Tetragonal TiWRuAl from first principles

This crystal was derived from TiTaRuAl (P4mm; itself made from TaRu by substitution) by replacing Ta by W.

How was it computed?
Structure relaxed by PBEsol in a DFT program. Relaxed separately: the machine-learned potential PET-OMat-S.

Computing times, on virtual CPUs of a shared Intel Xeon (Granite Rapids) server
Method | k-points | One run
PBEsol | 12×12×5 | 31 s on 1 CPU
r2SCAN+SOC | 12×12×5 | 4.3 min on 1 CPU
PET-OMat-S | n/a | under 1 s on 1 CPU
One run is the wall time to compute the 4-atom cell from scratch, at fixed geometry with those k-points, plus any analysis of its bands, orbitals and charges, which differs between methods.

The plasma energy is the unscreened one, from the bands' slopes on the Fermi surface, which was sampled on a fine grid of its own, and not on the k-mesh. It is not the plasmon's energy, which is shifted by transitions between bands. Among metals that have been measured, Drude fits to optical data mostly come within 10% of such values for simple and noble metals. They are up to about 40% lower for transition metals and their compounds, and lower still for strongly correlated ones. The mean over directions is a root mean square, and can be far from the value in any one direction: here the values in the basal plane and along c differ by a factor of up to 2.5. Spin-orbit coupling can matter with W: in tests on metals with 5d elements, it lowered the plasma energy by 5% typically and 17% at most. The product ρλ of resistivity and mean free path follows from the Fermi surface alone, which was sampled on a fine grid of its own, and not on the k-mesh. It assumes one mean free path λ for all electrons, and gives neither ρ nor λ by itself. The smaller it is, the less resistivity a thin film's or wire's surfaces add. As a guide to real films it is rough: among metals that have been measured, fits to resistivity against thickness match it for some, and are larger for most, at times tenfold. The mean over directions is a harmonic one, and can be far from the value in any one direction: here the values in the basal plane and along c differ by a factor of up to 7.7. Spin-orbit coupling can matter with W: in tests on W and Pt, it raised ρλ by 10 to 25%.

Where are the atoms?
The crystal is tetragonal (P4mm). Its primitive cell in fractional coordinates:
a, b, c = 2.829, 2.829, 7.576 Å; α, β, γ = 90°, 90°, 90°
Al 0 0 0.4914
Ti 0.5 0.5 0.7739
Ru 0 0 0.0018
W 0.5 0.5 0.2329

What does the calculation predict?
Property | PBEsol | PET-OMat-S
Formation energy (eV/atom) | −0.203 | −0.196
Volume per atom (Å³) | 15.15 | 15.62
Drude plasma energy (mean over directions), in eV | 4.38 | n/a
Resistivity times mean free path, ρλ (mean over directions), in 10⁻¹⁶ Ω m² | 12.6 | n/a

It has no band gap in PBEsol, and the states at the Fermi level are mainly Ti d and W d.

What is known of its stability?
At 0 K, PET-OMat-S finds no imaginary vibration in a supercell of 64 atoms.